Relaxed structures: Rh3Ni

One point defect at a time was put into Rh3Ni: Ni vacancy; Rh-on-Ni antisite; Rh vacancy (site 1 of 2). The perfect cell has 32 atoms. Its lattice was held, and the atoms relaxed.

Rh3Ni (I4/mmm), spin-polarized, relaxed in r2SCAN:
{"group": "I4/mmm", "cell": {"a": 3.738, "c": 7.484}, "sites": [["Ni", "2a", 0, 0, 0], ["Rh", "2b", 0, 0, 0.5], ["Rh", "4d", 0, 0.5, 0.25]]}

A neutral Ni vacancy in Rh3Ni (I4/mmm), 32-atom cell, spin-polarized, relaxed in r2SCAN:
{"group": "P4/mmm", "cell": {"a": 7.476, "c": 7.484}, "sites": [["Ni", "1c", 0.5, 0.5, 0], ["Ni", "2f", 0, 0.5, 0], ["Ni", "4k", 0.2501, 0.2501, 0.5], ["Rh", "1b", 0, 0, 0.5], ["Rh", "1d", 0.5, 0.5, 0.5], ["Rh", "2e", 0, 0.5, 0.5], ["Rh", "4j", 0.2496, 0.2496, 0], ["Rh", "8s", 0, 0.2482, 0.2484], ["Rh", "8t", 0.2498, 0.5, 0.2502]]}

A neutral Ni vacancy in Rh3Ni (I4/mmm), 32-atom cell, spin-polarized, relaxed in PBEsol:
{"group": "P4/mmm", "cell": {"a": 7.417, "c": 7.451}, "sites": [["Ni", "1c", 0.5, 0.5, 0], ["Ni", "2f", 0, 0.5, 0], ["Ni", "4k", 0.2498, 0.2498, 0.5], ["Rh", "1b", 0, 0, 0.5], ["Rh", "1d", 0.5, 0.5, 0.5], ["Rh", "2e", 0, 0.5, 0.5], ["Rh", "4j", 0.2495, 0.2495, 0], ["Rh", "8s", 0, 0.248, 0.2483], ["Rh", "8t", 0.2498, 0.5, 0.2502]]}

A neutral Rh-on-Ni antisite in Rh3Ni (I4/mmm), 32-atom cell, spin-polarized, relaxed in r2SCAN:
{"group": "P4/mmm", "cell": {"a": 7.476, "c": 7.484}, "sites": [["Ni", "1c", 0.5, 0.5, 0], ["Ni", "2f", 0, 0.5, 0], ["Ni", "4k", 0.2499, 0.2499, 0.5], ["Rh", "1a", 0, 0, 0], ["Rh", "1b", 0, 0, 0.5], ["Rh", "1d", 0.5, 0.5, 0.5], ["Rh", "2e", 0, 0.5, 0.5], ["Rh", "4j", 0.2523, 0.2523, 0], ["Rh", "8s", 0, 0.2516, 0.251], ["Rh", "8t", 0.2502, 0.5, 0.2506]]}

A neutral Rh-on-Ni antisite in Rh3Ni (I4/mmm), 32-atom cell, spin-polarized, relaxed in PBEsol:
{"group": "P4/mmm", "cell": {"a": 7.417, "c": 7.451}, "sites": [["Ni", "1c", 0.5, 0.5, 0], ["Ni", "2f", 0, 0.5, 0], ["Ni", "4k", 0.2501, 0.2501, 0.5], ["Rh", "1a", 0, 0, 0], ["Rh", "1b", 0, 0, 0.5], ["Rh", "1d", 0.5, 0.5, 0.5], ["Rh", "2e", 0, 0.5, 0.5], ["Rh", "4j", 0.2511, 0.2511, 0], ["Rh", "8s", 0, 0.2516, 0.2509], ["Rh", "8t", 0.2502, 0.5, 0.2502]]}

A neutral Rh vacancy (site 1 of 2) in Rh3Ni (I4/mmm), 32-atom cell, spin-polarized, relaxed in r2SCAN:
{"group": "P4/mmm", "cell": {"a": 7.476, "c": 7.484}, "sites": [["Ni", "1a", 0, 0, 0], ["Ni", "1c", 0.5, 0.5, 0], ["Ni", "2f", 0, 0.5, 0], ["Ni", "4k", 0.2485, 0.2485, 0.5], ["Rh", "1d", 0.5, 0.5, 0.5], ["Rh", "2e", 0, 0.5, 0.5], ["Rh", "4j", 0.2501, 0.2501, 0], ["Rh", "8s", 0, 0.2471, 0.2525], ["Rh", "8t", 0.2502, 0.5, 0.2506]]}

A neutral Rh vacancy (site 1 of 2) in Rh3Ni (I4/mmm), 32-atom cell, spin-polarized, relaxed in PBEsol:
{"group": "P4/mmm", "cell": {"a": 7.417, "c": 7.451}, "sites": [["Ni", "1a", 0, 0, 0], ["Ni", "1c", 0.5, 0.5, 0], ["Ni", "2f", 0, 0.5, 0], ["Ni", "4k", 0.2482, 0.2482, 0.5], ["Rh", "1d", 0.5, 0.5, 0.5], ["Rh", "2e", 0, 0.5, 0.5], ["Rh", "4j", 0.2488, 0.2488, 0], ["Rh", "8s", 0, 0.247, 0.2544], ["Rh", "8t", 0.2501, 0.5, 0.2504]]}
